Computed properties of KRbAuBr3Cl (Pm)

KRbAuBr3Cl was built from Rb2AgBr3Cl (Amm2) by replacing Ag by Au, then replacing 50% of the Rb by K in an ordered pattern.

How was it computed?
The geometry is from r2SCAN (our DFT code, 500 eV cutoff) under symmetry constraints. Values from the hybrid HSE06 (our DFT code) and PBEsol (our DFT code) follow a separate relaxation.

Computing times, on virtual CPUs of a shared AMD EPYC server
Method | k-points | One run
r2SCAN (our DFT code) | 8×5×5 | 1.8 min on 1 CPU
PBEsol (our DFT code) | 8×5×5 | 63 s on 1 CPU
r2SCAN+rVV10 (our DFT code) | 8×5×5 | 1.9 min on 2 CPUs
HSE06 (our DFT code) | 7×4×4 | 70 s on 4 CPUs
HISS (our DFT code) | 7×4×4 | 68 s on 4 CPUs
One run is the wall time to compute the 7-atom cell from scratch, at fixed geometry with those k-points, plus any analysis of its bands, orbitals and charges, which differs between methods.

The formation energy's elemental references include the Br2 molecule. HSE06 tends to make a metal's bands too wide and its moments too large, so a GGA is often nearer to measurement. The density of states is a broadened average over interpolated bands, and can be 20% or more from the value at the Fermi level itself.

Where are the atoms?
{"space_group": "Pm (No. 6)", "abc_angstrom": [7.377, 4.325, 7.631], "angles": [90, 92.34, 90], "sites": [["Cl", "1b", 0.9819, 0.5, 0.0305], ["Br", "1b", 0.5061, 0.5, 0.4819], ["Br", "1b", 0.0046, 0.5, 0.4921], ["Br", "1b", 0.4949, 0.5, 0.0077], ["K", "1a", 0.2389, 0, 0.2389], ["Rb", "1a", 0.7616, 0, 0.7608], ["Au", "1b", 0.748, 0.5, 0.2521]]}

What is known of its stability?
At 0 K, r2SCAN finds no imaginary vibration at the zone centre.

What does the calculation predict?
Property | r2SCAN | HSE06 | PBEsol
Formation energy (eV/atom) | −1.367 | −1.224 | −1.215
Volume per atom (Å³) | 34.75 | 36.01 | 33.62
Bulk modulus (GPa) | n/a | 11 | 12
Density of states within 0.4 eV of E_F (states/eV per atom) | 0.32 | 0.31 | 0.30
Shear modulus (GPa) | n/a | 6 | 7
Debye temperature from elasticity (K) | n/a | 121 | 129

It has no band gap in r2SCAN, and the states at the Fermi level are mainly Br p and Au d. It has none in HSE06 or HISS either. LDA in the program VASP disagrees on the volume per atom, giving 30.78 Å³.